Relaxed structures: Ca2Mg3Y

In Ca2Mg3Y, one Mg atom in 12 (14-fold site) was replaced by Zn, Cd or In. All runs used one cell of 24 atoms, in which the atoms and the lattice relaxed.

Ca2Mg3Y (P4/mmm), relaxed in r2SCAN (our DFT code):
{"group": "P4/mmm", "cell": {"a": 3.864, "c": 12.088}, "sites": [["Ca", "2g", 0, 0, 0.3271], ["Mg", "1d", 0.5, 0.5, 0.5], ["Mg", "2h", 0.5, 0.5, 0.1559], ["Y", "1a", 0, 0, 0]]}

Ca2Mg3Y (P4/mmm), relaxed in PBEsol (our DFT code):
{"group": "P4/mmm", "cell": {"a": 3.816, "c": 11.932}, "sites": [["Ca", "2g", 0, 0, 0.3269], ["Mg", "1d", 0.5, 0.5, 0.5], ["Mg", "2h", 0.5, 0.5, 0.1553], ["Y", "1a", 0, 0, 0]]}

Ca2Mg3Y (P4/mmm), relaxed in GAM (VASP):
{"group": "P4/mmm", "cell": {"a": 3.831, "c": 11.939}, "sites": [["Ca", "2g", 0, 0, 0.3285], ["Mg", "1d", 0.5, 0.5, 0.5], ["Mg", "2h", 0.5, 0.5, 0.1594], ["Y", "1a", 0, 0, 0]]}

Ca2Mg3Y (P4/mmm), relaxed in r2SCAN+SOC (our DFT code):
{"group": "P4/mmm", "cell": {"a": 3.866, "c": 12.074}, "sites": [["Ca", "2g", 0, 0, 0.327], ["Mg", "1d", 0.5, 0.5, 0.5], ["Mg", "2h", 0.5, 0.5, 0.1558], ["Y", "1a", 0, 0, 0]]}

Ca2Mg3Y (P4/mmm), relaxed in HSE06 (our DFT code):
{"group": "P4/mmm", "cell": {"a": 3.871, "c": 12.153}, "sites": [["Ca", "2g", 0, 0, 0.3261], ["Mg", "1d", 0.5, 0.5, 0.5], ["Mg", "2h", 0.5, 0.5, 0.1548], ["Y", "1a", 0, 0, 0]]}

Ca2Mg3Y (P4/mmm), relaxed in HSE12 (our DFT code):
{"group": "P4/mmm", "cell": {"a": 3.872, "c": 12.17}, "sites": [["Ca", "2g", 0, 0, 0.3256], ["Mg", "1d", 0.5, 0.5, 0.5], ["Mg", "2h", 0.5, 0.5, 0.1546], ["Y", "1a", 0, 0, 0]]}

Zn substituting for Mg (14-fold site) in Ca2Mg3Y (P4/mmm), 1 in 12, relaxed in r2SCAN (our DFT code):
{"group": "I4mm", "cell": {"a": 7.687, "c": 23.974}, "sites": [["Ca", "8c", 0.2427, 0.2427, 0.4107], ["Ca", "8c", 0.25, 0.25, 0.0867], ["Mg", "2a", 0, 0, 0.1701], ["Mg", "2a", 0, 0, 0.5025], ["Mg", "2a", 0, 0, 0.6757], ["Mg", "2a", 0, 0, 0.8277], ["Mg", "2a", 0, 0, 0.9969], ["Mg", "4b", 0, 0.5, 0.1738], ["Mg", "4b", 0, 0.5, 0.3289], ["Mg", "4b", 0, 0.5, 0.4982], ["Y", "8c", 0.2412, 0.2412, 0.2533], ["Zn", "2a", 0, 0, 0.3226]]}

Zn substituting for Mg (14-fold site) in Ca2Mg3Y (P4/mmm), 1 in 12, relaxed in PBEsol (our DFT code):
{"group": "I4mm", "cell": {"a": 7.602, "c": 23.625}, "sites": [["Ca", "8c", 0.2429, 0.2429, 0.4106], ["Ca", "8c", 0.2495, 0.2495, 0.5868], ["Mg", "2a", 0, 0, 0.1695], ["Mg", "2a", 0, 0, 0.502], ["Mg", "2a", 0, 0, 0.6769], ["Mg", "2a", 0, 0, 0.8266], ["Mg", "2a", 0, 0, 0.9974], ["Mg", "4b", 0, 0.5, 0.174], ["Mg", "4b", 0, 0.5, 0.3286], ["Mg", "4b", 0, 0.5, 0.4983], ["Y", "8c", 0.2394, 0.2394, 0.2532], ["Zn", "2a", 0, 0, 0.3232]]}

Zn substituting for Mg (14-fold site) in Ca2Mg3Y (P4/mmm), 1 in 12, relaxed in GAM (VASP):
{"group": "I4mm", "cell": {"a": 7.632, "c": 23.793}, "sites": [["Ca", "8c", 0.2456, 0.2456, 0.4127], ["Ca", "8c", 0.2496, 0.2496, 0.0858], ["Mg", "2a", 0, 0, 0.17], ["Mg", "2a", 0, 0, 0.5015], ["Mg", "2a", 0, 0, 0.672], ["Mg", "2a", 0, 0, 0.8302], ["Mg", "2a", 0, 0, 0.9977], ["Mg", "4b", 0, 0.5, 0.1712], ["Mg", "4b", 0, 0.5, 0.3301], ["Mg", "4b", 0, 0.5, 0.499], ["Y", "8c", 0.2462, 0.2462, 0.2517], ["Zn", "2a", 0, 0, 0.3268]]}

Zn substituting for Mg (14-fold site) in Ca2Mg3Y (P4/mmm), 1 in 12, relaxed in r2SCAN+SOC (our DFT code):
{"group": "I4mm", "cell": {"a": 7.691, "c": 23.957}, "sites": [["Ca", "8c", 0.2427, 0.2427, 0.4107], ["Ca", "8c", 0.2499, 0.2499, 0.5867], ["Mg", "2a", 0, 0, 0.17], ["Mg", "2a", 0, 0, 0.5024], ["Mg", "2a", 0, 0, 0.6759], ["Mg", "2a", 0, 0, 0.8276], ["Mg", "2a", 0, 0, 0.9972], ["Mg", "4b", 0, 0.5, 0.1738], ["Mg", "4b", 0, 0.5, 0.3288], ["Mg", "4b", 0, 0.5, 0.4982], ["Y", "8c", 0.241, 0.241, 0.2532], ["Zn", "2a", 0, 0, 0.3226]]}

Zn substituting for Mg (14-fold site) in Ca2Mg3Y (P4/mmm), 1 in 12, relaxed in HSE06 (our DFT code):
{"group": "I4mm", "cell": {"a": 7.707, "c": 24.128}, "sites": [["Ca", "8c", 0.2439, 0.2439, 0.4106], ["Ca", "8c", 0.2498, 0.2498, 0.0871], ["Mg", "2a", 0, 0, 0.1712], ["Mg", "2a", 0, 0, 0.5023], ["Mg", "2a", 0, 0, 0.6754], ["Mg", "2a", 0, 0, 0.8274], ["Mg", "2a", 0, 0, 0.9974], ["Mg", "4b", 0, 0.5, 0.1741], ["Mg", "4b", 0, 0.5, 0.3284], ["Mg", "4b", 0, 0.5, 0.4983], ["Y", "8c", 0.2427, 0.2427, 0.253], ["Zn", "2a", 0, 0, 0.3218]]}

Zn substituting for Mg (14-fold site) in Ca2Mg3Y (P4/mmm), 1 in 12, relaxed in HSE12 (our DFT code):
{"group": "I4mm", "cell": {"a": 7.709, "c": 24.157}, "sites": [["Ca", "8c", 0.2441, 0.2441, 0.4104], ["Ca", "8c", 0.2498, 0.2498, 0.0872], ["Mg", "2a", 0, 0, 0.1714], ["Mg", "2a", 0, 0, 0.5024], ["Mg", "2a", 0, 0, 0.6753], ["Mg", "2a", 0, 0, 0.8275], ["Mg", "2a", 0, 0, 0.9974], ["Mg", "4b", 0, 0.5, 0.1742], ["Mg", "4b", 0, 0.5, 0.3284], ["Mg", "4b", 0, 0.5, 0.4982], ["Y", "8c", 0.243, 0.243, 0.2531], ["Zn", "2a", 0, 0, 0.3216]]}

Cd substituting for Mg (14-fold site) in Ca2Mg3Y (P4/mmm), 1 in 12, relaxed in r2SCAN (our DFT code):
{"group": "I4mm", "cell": {"a": 7.708, "c": 24.078}, "sites": [["Ca", "8c", 0.2459, 0.2459, 0.4121], ["Ca", "8c", 0.2496, 0.2496, 0.0865], ["Cd", "2a", 0, 0, 0.3256], ["Mg", "2a", 0, 0, 0.1711], ["Mg", "2a", 0, 0, 0.502], ["Mg", "2a", 0, 0, 0.6732], ["Mg", "2a", 0, 0, 0.8284], ["Mg", "2a", 0, 0, 0.9983], ["Mg", "4b", 0, 0.5, 0.1728], ["Mg", "4b", 0, 0.5, 0.3285], ["Mg", "4b", 0, 0.5, 0.4991], ["Y", "8c", 0.2473, 0.2473, 0.2515]]}

Cd substituting for Mg (14-fold site) in Ca2Mg3Y (P4/mmm), 1 in 12, relaxed in PBEsol (our DFT code):
{"group": "I4mm", "cell": {"a": 7.618, "c": 23.75}, "sites": [["Ca", "8c", 0.2458, 0.2458, 0.412], ["Ca", "8c", 0.2498, 0.2498, 0.0866], ["Cd", "2a", 0, 0, 0.3255], ["Mg", "2a", 0, 0, 0.1712], ["Mg", "2a", 0, 0, 0.5018], ["Mg", "2a", 0, 0, 0.6738], ["Mg", "2a", 0, 0, 0.828], ["Mg", "2a", 0, 0, 0.9984], ["Mg", "4b", 0, 0.5, 0.173], ["Mg", "4b", 0, 0.5, 0.3283], ["Mg", "4b", 0, 0.5, 0.4991], ["Y", "8c", 0.2468, 0.2468, 0.2515]]}

Cd substituting for Mg (14-fold site) in Ca2Mg3Y (P4/mmm), 1 in 12, relaxed in GAM (VASP):
{"group": "I4mm", "cell": {"a": 7.66, "c": 23.875}, "sites": [["Ca", "8c", 0.2498, 0.2498, 0.0858], ["Ca", "8c", 0.2498, 0.2498, 0.4143], ["Cd", "2a", 0, 0, 0.3294], ["Mg", "2a", 0, 0, 0.17], ["Mg", "2a", 0, 0, 0.5009], ["Mg", "2a", 0, 0, 0.6699], ["Mg", "2a", 0, 0, 0.83], ["Mg", "2a", 0, 0, 0], ["Mg", "4b", 0, 0.5, 0.1702], ["Mg", "4b", 0, 0.5, 0.3298], ["Mg", "4b", 0, 0.5, 0.5], ["Y", "8c", 0.2494, 0.2494, 0.7498]]}

Cd substituting for Mg (14-fold site) in Ca2Mg3Y (P4/mmm), 1 in 12, relaxed in r2SCAN+SOC (our DFT code):
{"group": "I4mm", "cell": {"a": 7.711, "c": 24.06}, "sites": [["Ca", "8c", 0.2459, 0.2459, 0.4121], ["Ca", "8c", 0.2497, 0.2497, 0.0866], ["Cd", "2a", 0, 0, 0.3256], ["Mg", "2a", 0, 0, 0.1711], ["Mg", "2a", 0, 0, 0.502], ["Mg", "2a", 0, 0, 0.6734], ["Mg", "2a", 0, 0, 0.8283], ["Mg", "2a", 0, 0, 0.9983], ["Mg", "4b", 0, 0.5, 0.1728], ["Mg", "4b", 0, 0.5, 0.3285], ["Mg", "4b", 0, 0.5, 0.4991], ["Y", "8c", 0.2471, 0.2471, 0.2515]]}

Cd substituting for Mg (14-fold site) in Ca2Mg3Y (P4/mmm), 1 in 12, relaxed in HSE06 (our DFT code):
{"group": "I4mm", "cell": {"a": 7.728, "c": 24.205}, "sites": [["Ca", "8c", 0.2467, 0.2467, 0.4118], ["Ca", "8c", 0.2495, 0.2495, 0.087], ["Cd", "2a", 0, 0, 0.3247], ["Mg", "2a", 0, 0, 0.172], ["Mg", "2a", 0, 0, 0.5019], ["Mg", "2a", 0, 0, 0.6734], ["Mg", "2a", 0, 0, 0.8278], ["Mg", "2a", 0, 0, 0.9985], ["Mg", "4b", 0, 0.5, 0.1733], ["Mg", "4b", 0, 0.5, 0.3281], ["Mg", "4b", 0, 0.5, 0.4991], ["Y", "8c", 0.2481, 0.2481, 0.2514]]}

Cd substituting for Mg (14-fold site) in Ca2Mg3Y (P4/mmm), 1 in 12, relaxed in HSE12 (our DFT code):
{"group": "I4mm", "cell": {"a": 7.729, "c": 24.23}, "sites": [["Ca", "8c", 0.2468, 0.2468, 0.4115], ["Ca", "8c", 0.2494, 0.2494, 0.0871], ["Cd", "2a", 0, 0, 0.3245], ["Mg", "2a", 0, 0, 0.1723], ["Mg", "2a", 0, 0, 0.5019], ["Mg", "2a", 0, 0, 0.6734], ["Mg", "2a", 0, 0, 0.8278], ["Mg", "2a", 0, 0, 0.9985], ["Mg", "4b", 0, 0.5, 0.1734], ["Mg", "4b", 0, 0.5, 0.328], ["Mg", "4b", 0, 0.5, 0.499], ["Y", "8c", 0.2482, 0.2482, 0.2515]]}

In substituting for Mg (14-fold site) in Ca2Mg3Y (P4/mmm), 1 in 12, relaxed in r2SCAN (our DFT code):
{"group": "I4mm", "cell": {"a": 7.709, "c": 24.041}, "sites": [["Ca", "8c", 0.2462, 0.2462, 0.4124], ["Ca", "8c", 0.2488, 0.2488, 0.0863], ["In", "2a", 0, 0, 0.3258], ["Mg", "2a", 0, 0, 0.1719], ["Mg", "2a", 0, 0, 0.5018], ["Mg", "2a", 0, 0, 0.6723], ["Mg", "2a", 0, 0, 0.8295], ["Mg", "2a", 0, 0, 0.998], ["Mg", "4b", 0, 0.5, 0.1727], ["Mg", "4b", 0, 0.5, 0.3285], ["Mg", "4b", 0, 0.5, 0.499], ["Y", "8c", 0.2498, 0.2498, 0.7513]]}

In substituting for Mg (14-fold site) in Ca2Mg3Y (P4/mmm), 1 in 12, relaxed in PBEsol (our DFT code):
{"group": "I4mm", "cell": {"a": 7.624, "c": 23.691}, "sites": [["Ca", "8c", 0.246, 0.246, 0.4123], ["Ca", "8c", 0.2489, 0.2489, 0.0865], ["In", "2a", 0, 0, 0.3255], ["Mg", "2a", 0, 0, 0.1723], ["Mg", "2a", 0, 0, 0.5014], ["Mg", "2a", 0, 0, 0.6727], ["Mg", "2a", 0, 0, 0.8293], ["Mg", "2a", 0, 0, 0.9981], ["Mg", "4b", 0, 0.5, 0.1729], ["Mg", "4b", 0, 0.5, 0.3281], ["Mg", "4b", 0, 0.5, 0.4992], ["Y", "8c", 0.2496, 0.2496, 0.7513]]}

In substituting for Mg (14-fold site) in Ca2Mg3Y (P4/mmm), 1 in 12, relaxed in GAM (VASP):
{"group": "I4mm", "cell": {"a": 7.673, "c": 23.75}, "sites": [["Ca", "8c", 0.2493, 0.2493, 0.0856], ["Ca", "8c", 0.2495, 0.2495, 0.4142], ["In", "2a", 0, 0, 0.3288], ["Mg", "2a", 0, 0, 0.1712], ["Mg", "2a", 0, 0, 0.5], ["Mg", "2a", 0, 0, 0.6697], ["Mg", "2a", 0, 0, 0.8308], ["Mg", "2a", 0, 0, 0.9992], ["Mg", "4b", 0, 0.5, 0.1704], ["Mg", "4b", 0, 0.5, 0.3299], ["Mg", "4b", 0, 0.5, 0.4997], ["Y", "8c", 0.248, 0.248, 0.7503]]}

In substituting for Mg (14-fold site) in Ca2Mg3Y (P4/mmm), 1 in 12, relaxed in r2SCAN+SOC (our DFT code):
{"group": "I4mm", "cell": {"a": 7.714, "c": 24.01}, "sites": [["Ca", "8c", 0.2461, 0.2461, 0.4124], ["Ca", "8c", 0.2488, 0.2488, 0.0863], ["In", "2a", 0, 0, 0.3257], ["Mg", "2a", 0, 0, 0.172], ["Mg", "2a", 0, 0, 0.5019], ["Mg", "2a", 0, 0, 0.6723], ["Mg", "2a", 0, 0, 0.8295], ["Mg", "2a", 0, 0, 0.9979], ["Mg", "4b", 0, 0.5, 0.1728], ["Mg", "4b", 0, 0.5, 0.3284], ["Mg", "4b", 0, 0.5, 0.499], ["Y", "8c", 0.2498, 0.2498, 0.7513]]}

In substituting for Mg (14-fold site) in Ca2Mg3Y (P4/mmm), 1 in 12, relaxed in HSE06 (our DFT code):
{"group": "I4mm", "cell": {"a": 7.719, "c": 24.191}, "sites": [["Ca", "8c", 0.2469, 0.2469, 0.4121], ["Ca", "8c", 0.2487, 0.2487, 0.0867], ["In", "2a", 0, 0, 0.3247], ["Mg", "2a", 0, 0, 0.1726], ["Mg", "2a", 0, 0, 0.5016], ["Mg", "2a", 0, 0, 0.6725], ["Mg", "2a", 0, 0, 0.8292], ["Mg", "2a", 0, 0, 0.9983], ["Mg", "4b", 0, 0.5, 0.1731], ["Mg", "4b", 0, 0.5, 0.3283], ["Mg", "4b", 0, 0.5, 0.499], ["Y", "8c", 0.2487, 0.2487, 0.7513]]}

In substituting for Mg (14-fold site) in Ca2Mg3Y (P4/mmm), 1 in 12, relaxed in HSE12 (our DFT code):
{"group": "I4mm", "cell": {"a": 7.715, "c": 24.239}, "sites": [["Ca", "8c", 0.247, 0.247, 0.4119], ["Ca", "8c", 0.2486, 0.2486, 0.0868], ["In", "2a", 0, 0, 0.3246], ["Mg", "2a", 0, 0, 0.1727], ["Mg", "2a", 0, 0, 0.5016], ["Mg", "2a", 0, 0, 0.6725], ["Mg", "2a", 0, 0, 0.8292], ["Mg", "2a", 0, 0, 0.9983], ["Mg", "4b", 0, 0.5, 0.1732], ["Mg", "4b", 0, 0.5, 0.3283], ["Mg", "4b", 0, 0.5, 0.4989], ["Y", "8c", 0.2486, 0.2486, 0.7514]]}
